Monoclinic In3GaSe2S2 from first principles

The starting structure is that of InSe (C2/m), with 1/2 of the Se replaced by S and 1/4 of the In replaced by Ga in one ordered arrangement.

How was it computed?
VASP relaxed the cell in r2SCAN+D3(BJ), with PBE PAW potentials (S, Ga_d, Se, In_d), a 450 eV cutoff, Gaussian smearing of 0.02 eV. A copy was also relaxed with the hybrid HSE06+D3 (VASP) and rev-vdW-DF2 (VASP).

Computing times, on virtual CPUs of a shared Intel Xeon server
Method | k-points | One run
r2SCAN+D3(BJ) (VASP) | 7×7×3 | not given
r2SCAN+D3(BJ) (GPAW) | 7×7×3 | 7 min on 8 CPUs
rev-vdW-DF2 (VASP) | 7×7×3 | not given
r2SCAN+D3(BJ) (GPAW, second run) | 7×7×3 | 7.5 min on 6 CPUs
HSE06+D3 (VASP) | 4×4×2 | not given
TPSSh (VASP) | 4×4×2 | not given
One run is the wall time to compute the 8-atom cell from scratch, at fixed geometry with those k-points, plus any analysis of its bands, orbitals and charges, which differs between methods. Semilocal runs correct the energies, forces and stresses of HSE06+D3 (VASP) and TPSSh (VASP) for a coarse k-mesh, and a single run's time leaves them out.

The formation energy's elemental references include the S8 molecule. HSE06+D3 (VASP): In tests on layered crystals, this functional mostly had a layer's own lattice within 1%, but put the layers 2 to 3% too far apart. The HSE06+D3 k-mesh is coarse, which can put its gap about 0.05 eV off.

What does the calculation predict?
Band gap (eV): r2SCAN+D3(BJ) gives 1.65, HSE06+D3 gives 2.15, rev-vdW-DF2 gives 1.06
Formation energy (eV/atom): r2SCAN+D3(BJ) gives −0.665, rev-vdW-DF2 gives −0.532
Volume per atom (Å³): r2SCAN+D3(BJ) gives 24.70, HSE06+D3 gives 26.07, rev-vdW-DF2 gives 24.60
Harmonic-mean electron mass (m_e): r2SCAN+D3(BJ) gives 0.280

In r2SCAN+D3(BJ) the gap is indirect; the valence edge is mainly S p and Se p. Local-orbital LDA in the program SIESTA disagrees on the volume per atom, giving 22.63 Å³. SCAN+rVV10 in the program VASP has no result, as its relaxation didn't settle in 14 steps.

What is known of its stability?
At 0 K, the machine-learned potential PET-MAD-S 1.6+D3(BJ) finds no imaginary vibration in a supercell of 32 atoms.

Where are the atoms?
Monoclinic, Cm (No. 8), with a = 11.258 Å, b = 3.912 Å, c = 9.573 Å, β = 110.4°
S 2a (0.6599, 0, 0.333), 2a (0.6568, 0, 0.845)
Ga 2a (0.1227, 0, 0.972)
Se 2a (0.3373, 0, 0.164), 2a (0.3347, 0, 0.683)
In 2a (0.1062, 0, 0.470), 2a (0.8982, 0, 0.010), 2a (0.8842, 0, 0.525)